Crystal record: BeCdSn2Sb3As (Cm)

BeCdSn2Sb3As was built from BeCdSn2As4 (I-42m) by replacing 75% of the As by Sb in an ordered pattern.

Method
We optimised the atoms and lattice with plane-wave r2SCAN, keeping the symmetry. For comparison we relaxed it with PBEsol and the machine-learned potential MACE-MPA-0.

Computing times, on virtual CPUs of a shared AMD EPYC server
Method | k-points | One run
r2SCAN | 8×8×8 | 2.9 min on 2 CPUs
PBEsol | 8×8×8 | 4.4 min on 1 CPU
HSE06 | 8×8×8 | 93 s on 16 CPUs
MACE-MPA-0 | n/a | under 1 s on 1 CPU
One run is the wall time to compute the 8-atom cell from scratch, at fixed geometry with those k-points, plus any analysis of its bands, orbitals and charges, which differs between methods.

The density of states is a broadened average over interpolated bands, and can be 20% or more from the value at the Fermi level itself.

Structure
The crystal is monoclinic (Cm). Its primitive cell in fractional coordinates:
a, b, c = 7.513, 7.513, 7.545 Å; α, β, γ = 130.99°, 130.99°, 72°
Be 0.9779 0.9779 0.9696
Sb 0.8833 0.3356 0.9975
Sb 0.3356 0.8833 0.9975
Sb 0.1199 0.1199 0.4548
As 0.6599 0.6599 0.5464
Cd 0.5123 0.5123 0.03
Sn 0.2657 0.7454 0.5021
Sn 0.7454 0.2657 0.5021

Properties
Formation energy (eV/atom): r2SCAN gives −0.083, PBEsol gives −0.001, MACE-MPA-0 gives −0.038
Volume per atom (Å³): r2SCAN gives 29.64, PBEsol gives 29.06, MACE-MPA-0 gives 30.11
Bulk modulus (GPa): PBEsol gives 51, MACE-MPA-0 gives 48
Density of states within 0.4 eV of E_F (states/eV per atom): r2SCAN gives 0.08, PBEsol gives 0.12
Shear modulus (GPa): PBEsol gives 25, MACE-MPA-0 gives 17
Debye temperature from elasticity (K): PBEsol gives 227, MACE-MPA-0 gives 188

It has no band gap in r2SCAN, and the states at the Fermi level are mainly Sb p. It has none in HSE06 either.

Stability
At 0 K, r2SCAN finds no imaginary vibration at the zone centre. Its r2SCAN energy of mixing from BeCdSn2As4 and BeCdSn2Sb4 in the I-42m structure is +11 meV/atom.